Tetragonal Mn3Co4Si from first principles

Mn3Co4Si was derived from Mn3Co4Ge (I4/mmm) by rearranging the Mn and Ge atoms into a pattern of space group P4/mmm, then replacing Ge by Si.

We optimised the atoms and lattice with plane-wave r2SCAN in VASP, keeping the symmetry. For comparison we relaxed it with PBEsol (VASP), the machine-learned potential SevenNet-l3i5 and SOGGA (VASP).

Computing times, on virtual CPUs of a shared Intel Xeon server
Method | k-points | One run
r2SCAN (VASP) | 7×7×13 | not given
r2SCAN (GPAW) | 7×7×13 | 6.9 min on 8 CPUs
PBEsol (VASP) | 7×7×13 | not given
SOGGA (VASP) | 7×7×13 | not given
SevenNet-l3i5 | n/a | under 1 s on 1 CPU
PBEsol+DMFT (w2dynamics) | 14×8×8 | not given
One run is the wall time to compute the 8-atom cell from scratch, at fixed geometry with those k-points, plus any analysis of its bands, orbitals and charges, which differs between methods. DMFT's k-points and times are for primitive cells, which can have fewer atoms, and one run covers its bands and all the iterations of its loop.

r2SCAN tends to overstate a metal's moments. The formation energy's elemental references include antiferromagnetic fcc Mn. SOGGA is a GGA for solids, which keeps the gradient expansion to second order. The density of states is a broadened average over interpolated bands, and can be 20% or more from the value at the Fermi level itself. Bulk Mn3Co4Si was computed with parallel spins. At its relaxed geometry under PBEsol, one antiparallel start ends about 60 meV per magnetic atom higher, and no other order was tried.

data_Mn3Co4Si
_symmetry_space_group_name_H-M 'P4/mmm'
_symmetry_Int_Tables_number 123
_cell_length_a 5.636
_cell_length_b 5.636
_cell_length_c 2.836
_cell_angle_alpha 90
_cell_angle_beta 90
_cell_angle_gamma 90
loop_
_atom_site_label
_atom_site_fract_x
_atom_site_fract_y
_atom_site_fract_z
Mn1 0 0 0
Mn2 0 0.5 0
Si1 0.5 0.5 0
Co1 0.2578 0.2578 0.5

Property | r2SCAN | PBEsol | SevenNet-l3i5 | SOGGA
Formation energy (eV/atom) | −0.307 | −0.204 | −0.165 | −0.226
Spin moment per atom (μB) | 1.66 | 1.62 | n/a | 1.62
Volume per atom (Å³) | 11.26 | 10.95 | 11.01 | 10.87
Bulk modulus (GPa) | n/a | n/a | 162 | n/a
Density of states at E_F (states/eV per atom) | 0.52 | 0.56 | n/a | 0.56

It has no band gap in r2SCAN, and the states at the Fermi level are mainly Co d and Mn d. Dynamical mean-field theory (PBEsol+DMFT in w2dynamics; U = 7.3 eV and J = 0.88 eV on Co d; U = 6 eV and J = 0.76 eV on Mn d) describes the paramagnet at 600 K. Such results depend on U and J. The paramagnet is a bad metal, in which d electrons of Mn scatter too strongly to form quasiparticles, so it has no mass enhancement. It has unscreened d moments of up to 3.5 μB.

At 0 K, SevenNet-l3i5 finds no imaginary vibration in a supercell of 64 atoms.